Relaxed structures: Sc2AlGaN4

In Sc2AlGaN4, every Sc atom was replaced by Y or Lu. Each began in the structure of Sc2AlGaN4, and the atoms and the lattice relaxed within its symmetry.

Lu2AlGaN4 (C2/m), relaxed in PBEsol:
{"group": "C2/m", "cell": {"a": 10.239, "b": 3.174, "c": 5.498, "beta": 100.4}, "sites": [["Al", "2a", 0, 0, 0], ["Ga", "2d", 0, 0.5, 0.5], ["Lu", "4i", 0.2467, 0, 0.7488], ["N", "4i", 0.1128, 0.5, 0.8783], ["N", "4i", 0.1142, 0, 0.3635]]}

Lu2AlGaN4 (C2/m), held on the lattice of Sc2AlGaN4, relaxed in r2SCAN:
{"group": "C2/m", "cell": {"a": 10.022, "b": 3.075, "c": 5.326, "beta": 100.29}, "sites": [["Al", "2a", 0, 0, 0], ["Ga", "2d", 0, 0.5, 0.5], ["Lu", "4i", 0.2466, 0, 0.7487], ["N", "4i", 0.1111, 0.5, 0.878], ["N", "4i", 0.1125, 0, 0.3628]]}

Lu2AlGaN4 (C2/m), held on the lattice of Sc2AlGaN4, relaxed in PBEsol:
{"group": "C2/m", "cell": {"a": 9.972, "b": 3.068, "c": 5.315, "beta": 100.31}, "sites": [["Al", "2a", 0, 0, 0], ["Ga", "2d", 0, 0.5, 0.5], ["Lu", "4i", 0.2463, 0, 0.7485], ["N", "4i", 0.1115, 0.5, 0.8785], ["N", "4i", 0.1129, 0, 0.3626]]}
